Magnetic moments of CaFe2B2O7 (R-3c)

The starting structure is that of CaAl2B2O7 (R-3c), with Al replaced by Fe.

VASP relaxed the atoms and the lattice in PBE+U, with PBE PAW potentials (B, O, Ca_pv, Fe_pv), a 520 eV cutoff, Gaussian smearing of 0.05 eV, U = 5.3 eV on Fe d and 5×5×5 k-points along the computed cell's own vectors. r2SCAN was run once at that geometry, with no U, from the same starting spins. The spins are collinear and spin–orbit coupling is left out, so no moment has an orbital part. An atom's moment is the part within a sphere round it, so the atoms' moments needn't add up to the cell's. In a test, such moments on V to Ni lay typically 0.2 to 0.4 μB from measured ordered moments. In a test, a search of spin orders like the one below ended with antiparallel spins for three in four known antiferromagnets, and with parallel ones for seven in eight ferromagnets.

Computing times, on virtual CPUs of a shared server
Method | k-points | Work | Runs | Total CPU time
PBE+U (VASP) | 5×5×5 | 1 cell of 24 atoms, relaxed | 6 | 3.4 h
r2SCAN (VASP) | 5×5×5 | 1 cell of 24 atoms, fixed geometry | 1 | 78 min
A total includes any relaxation, mostly from another method's geometry, and further runs for band edges, spin states, other properties or references, whose cells and meshes can differ.

The PBE+U formation energy is against the pure elements, each relaxed by the same method but with no U on Fe. It includes the fitted corrections of Wang et al. (2021) that the Materials Project uses: −0.687 eV for each O and −2.256 eV for each Fe. In a test on known compounds, such values lay typically 0.05 eV per atom from measured enthalpies, and over 0.18 in one case of ten. It doesn't show whether the crystal is stable against other compounds.

The crystal is trigonal (R-3c). Its 24-atom cell in JSON:
{"lattice_angstrom": [[2.5, 4.3301, 0.0], [-2.5, 4.3301, 0.0], [0.0, -2.8867, 16.1857]], "species": ["B", "B", "B", "B", "O", "O", "O", "O", "O", "O", "O", "O", "O", "O", "O", "O", "O", "O", "Ca", "Ca", "Fe", "Fe", "Fe", "Fe"], "fractional": [[0.3644, 0.3644, 0.0931], [0.1356, 0.1356, 0.4069], [0.6357, 0.6357, 0.9069], [0.8644, 0.8644, 0.5931], [0.1317, 0.5785, 0.591], [0.6317, 0.3808, 0.091], [0.3683, 0.6192, 0.909], [0.4215, 0.1192, 0.409], [0.8683, 0.4215, 0.409], [0.8808, 0.1317, 0.591], [0.0785, 0.6317, 0.091], [0.9215, 0.3683, 0.909], [0.3808, 0.0785, 0.091], [0.1192, 0.8683, 0.409], [0.5785, 0.8808, 0.591], [0.75, 0.75, 0.25], [0.6192, 0.9215, 0.909], [0.25, 0.25, 0.75], [0.0, 0.0, 0.0], [0.5, 0.5, 0.5], [0.7131, 0.7131, 0.1393], [0.2131, 0.2131, 0.6393], [0.2869, 0.2869, 0.8607], [0.7869, 0.7869, 0.3607]]}

Spin moments in μB, in the same order of atoms:
PBE+U: 0.02 −0.02 −0.02 0.02 0.10 0.10 −0.10 −0.10 −0.10 0.10 0.10 −0.10 0.10 −0.10 0.10 0.00 −0.10 0.00 0.00 0.00 4.21 4.21 −4.21 −4.21
r2SCAN: 0.02 −0.02 −0.02 0.02 0.13 0.13 −0.13 −0.13 −0.13 0.13 0.13 −0.13 0.13 −0.13 0.13 0.00 −0.13 0.00 0.00 0.00 3.99 3.99 −3.99 −3.99

Net spin moment of the 24-atom cell: PBE+U gives 0.00 μB, r2SCAN gives 0.00 μB
Formation energy: PBE+U gives −2.515 eV/atom
Volume: PBE+U gives 14.60 Å³ per atom

In PBE+U the state given has antiparallel spins that cancel, and a gap at the computed k-points. Its spins started with sizes of 5 μB on Fe. The crystal was first relaxed from a start with parallel spins, and two other patterns of signs were then tried at that geometry. The lower lay 131 meV per atom of Fe below the first state, so it was relaxed in its turn and is the one given. The first had parallel spins, with a net moment of 20.00 μB for this cell. An order that wasn't tried may lie lower. The relaxation kept the symmetry of the atoms and their starting spins. Any distortions of under 0.02 Å were then averaged out.